Relaxed structures: Cu2GeS3

In Cu2GeS3, every Ge atom was replaced by Si or Sn. Each began in the structure of Cu2GeS3, and the atoms and the lattice relaxed within its symmetry.

Cu2SiS3 (Imm2), relaxed in HSEsol (our DFT code):
{"group": "Imm2", "cell": {"a": 3.593, "b": 10.876, "c": 5.284}, "sites": [["Cu", "4d", 0, 0.3371, 0.9976], ["S", "2b", 0, 0.5, 0.7204], ["S", "4d", 0, 0.1625, 0.7584], ["Si", "2a", 0, 0, 0.9658]]}

Cu2SnS3 (Imm2), relaxed in HSEsol (our DFT code):
{"group": "Imm2", "cell": {"a": 3.844, "b": 11.41, "c": 5.358}, "sites": [["Cu", "4d", 0, 0.3295, 0.0021], ["S", "2b", 0, 0.5, 0.7611], ["S", "4d", 0, 0.1745, 0.7312], ["Sn", "2a", 0, 0, 0.9704]]}

Cu2SiS3 (Imm2), held on the lattice of Cu2GeS3, relaxed in r2SCAN (our DFT code):
{"group": "Imm2", "cell": {"a": 3.75, "b": 11.103, "c": 5.275}, "sites": [["Cu", "4d", 0, 0.3357, 0.0019], ["S", "2b", 0, 0.5, 0.7198], ["S", "4d", 0, 0.1618, 0.7546], ["Si", "2a", 0, 0, 0.9655]]}

Cu2SiS3 (Imm2), held on the lattice of Cu2GeS3, relaxed in PBEsol (our DFT code):
{"group": "Imm2", "cell": {"a": 3.746, "b": 11.033, "c": 5.213}, "sites": [["Cu", "4d", 0, 0.336, 0.0027], ["S", "2b", 0, 0.5, 0.7239], ["S", "4d", 0, 0.1638, 0.7513], ["Si", "2a", 0, 0, 0.9665]]}

Cu2SiS3 (Imm2), held on the lattice of Cu2GeS3, relaxed in HSE06 (our DFT code):
{"group": "Imm2", "cell": {"a": 3.728, "b": 11.176, "c": 5.367}, "sites": [["Cu", "4d", 0, 0.336, 0.0016], ["S", "2b", 0, 0.5, 0.7132], ["S", "4d", 0, 0.16, 0.7591], ["Si", "2a", 0, 0, 0.9636]]}

Cu2SiS3 (Imm2), held on the lattice of Cu2GeS3, relaxed in HSEsol (our DFT code):
{"group": "Imm2", "cell": {"a": 3.689, "b": 11.046, "c": 5.289}, "sites": [["Cu", "4d", 0, 0.3361, 0.9994], ["S", "2b", 0, 0.5, 0.2824], ["S", "4d", 0, 0.1614, 0.2427], ["Si", "2a", 0, 0, 0.0353]]}

Cu2SiS3 (Imm2), held on the lattice of Cu2GeS3, relaxed in LDA (CP2K):
{"group": "Imm2", "cell": {"a": 3.713, "b": 10.925, "c": 5.168}, "sites": [["Cu", "4d", 0, 0.3358, 0.9976], ["S", "2b", 0, 0.5, 0.2755], ["S", "4d", 0, 0.164, 0.2491], ["Si", "2a", 0, 0, 0.033]]}
